Relaxed structures: PbGe3Se6

Shear strain was applied to PbGe3Se6 between [100] and [010]. The strain is the decrease of the right angle between them, in hundredths of a radian. Indices refer to the conventional cell of the ordered crystal (Pm). Only the atoms relaxed in the strained cells.

PbGe3Se6 (Pm), relaxed in r2SCAN+rVV10 (VASP):
{"group": "Pm", "cell": {"a": 6.483, "b": 3.731, "c": 10.276, "beta": 101.67}, "sites": [["Ge", "1a", 0.3978, 0, 0.1927], ["Ge", "1a", 0.5822, 0, 0.763], ["Ge", "1b", 0.9006, 0.5, 0.2013], ["Pb", "1b", 0.1043, 0.5, 0.805], ["Se", "1a", 0.0117, 0, 0.0496], ["Se", "1a", 0.2214, 0, 0.6306], ["Se", "1a", 0.7762, 0, 0.3408], ["Se", "1b", 0.2802, 0.5, 0.3383], ["Se", "1b", 0.5213, 0.5, 0.0458], ["Se", "1b", 0.7044, 0.5, 0.6329]]}

PbGe3Se6 (Pm), relaxed in rev-vdW-DF2 (VASP) (doubtful: it relaxed to a cell whose proportions differ from the given one's by over 8%):
{"group": "Pm", "cell": {"a": 6.638, "b": 3.805, "c": 9.68, "beta": 101.86}, "sites": [["Ge", "1a", 0.3977, 0, 0.186], ["Ge", "1a", 0.5792, 0, 0.7783], ["Ge", "1b", 0.9067, 0.5, 0.2081], ["Pb", "1b", 0.1037, 0.5, 0.8077], ["Se", "1a", 0.0025, 0, 0.0357], ["Se", "1a", 0.2255, 0, 0.6238], ["Se", "1a", 0.7758, 0, 0.3524], ["Se", "1b", 0.2885, 0.5, 0.3457], ["Se", "1b", 0.5221, 0.5, 0.0253], ["Se", "1b", 0.6984, 0.5, 0.637]]}

PbGe3Se6 (Pm), +2.25% shear strain between [100] and [010], relaxed in r2SCAN+rVV10 (VASP):
10
Lattice="-0.0418 -3.7306 0.0006 6.4836 0.0733 -0.1005 -1.9314 -0.0203 10.1004" pbc="T T T"
Se 3.269 -1.818 0.406
Se -0.066 -3.715 0.497
Ge 2.161 -3.698 1.903
Ge 5.425 -1.8 1.941
Se 4.331 -3.674 3.362
Se 1.137 -1.846 3.386
Se 3.328 -1.856 6.323
Se 0.223 -0.004 6.356
Ge 2.309 0.011 7.652
Pb -0.897 -1.87 8.126

PbGe3Se6 (Pm), +2.25% shear strain between [100] and [010], relaxed in rev-vdW-DF2 (VASP) (doubtful: it relaxed to a cell whose proportions differ from the given one's by over 8%):
10
Lattice="-0.0428 -3.8036 0.0004 6.6428 0.0747 -0.0616 -1.9279 -0.0207 9.4858" pbc="T T T"
Se 3.398 -1.864 0.208
Se -0.096 -3.791 0.336
Ge 2.282 0.024 1.739
Ge 5.6 -1.84 1.916
Se 4.433 -3.749 3.294
Se 1.231 -1.888 3.26
Se 0.295 0.003 5.904
Se 3.387 -1.88 6.003
Ge 2.348 0.024 7.352
Pb -0.889 -1.901 7.655

PbGe3Se6 (Pm), +4.5% shear strain between [100] and [010], relaxed in r2SCAN+rVV10 (VASP):
10
Lattice="-0.0836 -3.7306 0.0013 6.4836 0.1465 -0.1005 -1.9314 -0.0406 10.1004" pbc="T T T"
Se 3.251 -1.773 0.405
Se -0.108 -3.7 0.494
Ge 2.112 -3.667 1.899
Ge 5.4 -1.734 1.942
Se 4.283 -3.616 3.361
Se 1.111 -1.824 3.384
Se 3.313 -1.848 6.331
Se 0.228 -0.008 6.357
Ge 2.312 0.022 7.654
Pb -0.91 -1.875 8.13

PbGe3Se6 (Pm), +4.5% shear strain between [100] and [010], relaxed in rev-vdW-DF2 (VASP) (doubtful: it relaxed to a cell whose proportions differ from the given one's by over 8%):
10
Lattice="-0.0856 -3.8036 0.0008 6.6428 0.1494 -0.0616 -1.9279 -0.0414 9.4858" pbc="T T T"
Se 3.378 -1.83 0.211
Se -0.135 -3.779 0.341
Ge 2.278 0.046 1.738
Ge 5.577 -1.779 1.923
Se 4.386 -3.693 3.296
Se 1.208 -1.874 3.261
Se 0.209 -3.795 5.903
Se 3.369 -1.858 5.998
Ge 2.35 0.048 7.345
Pb -0.909 -1.898 7.654

PbGe3Se6 (Pm), +6.75% shear strain between [100] and [010], relaxed in r2SCAN+rVV10 (VASP):
10
Lattice="-0.1254 -3.7306 0.0019 6.4836 0.2198 -0.1005 -1.9314 -0.0609 10.1004" pbc="T T T"
Se 3.232 -1.731 0.401
Se -0.147 -3.686 0.493
Ge 2.068 -3.637 1.894
Ge 5.379 -1.671 1.947
Se 4.237 -3.558 3.359
Se 1.091 -1.803 3.382
Se 3.293 -1.838 6.335
Se 0.228 -0.01 6.36
Ge 2.311 0.036 7.655
Pb -0.931 -1.876 8.134

PbGe3Se6 (Pm), +6.75% shear strain between [100] and [010], relaxed in rev-vdW-DF2 (VASP) (doubtful: it relaxed to a cell whose proportions differ from the given one's by over 8%):
10
Lattice="-0.1285 -3.8036 0.0012 6.6428 0.2241 -0.0616 -1.9279 -0.0621 9.4858" pbc="T T T"
Se 3.36 -1.796 0.215
Se -0.175 -3.762 0.344
Ge 2.271 0.071 1.734
Ge 5.552 -1.715 1.932
Se 4.336 -3.633 3.296
Se 1.184 -1.855 3.26
Se 0.168 -3.79 5.902
Se 3.353 -1.85 5.998
Ge 2.351 0.062 7.339
Pb -0.926 -1.893 7.654
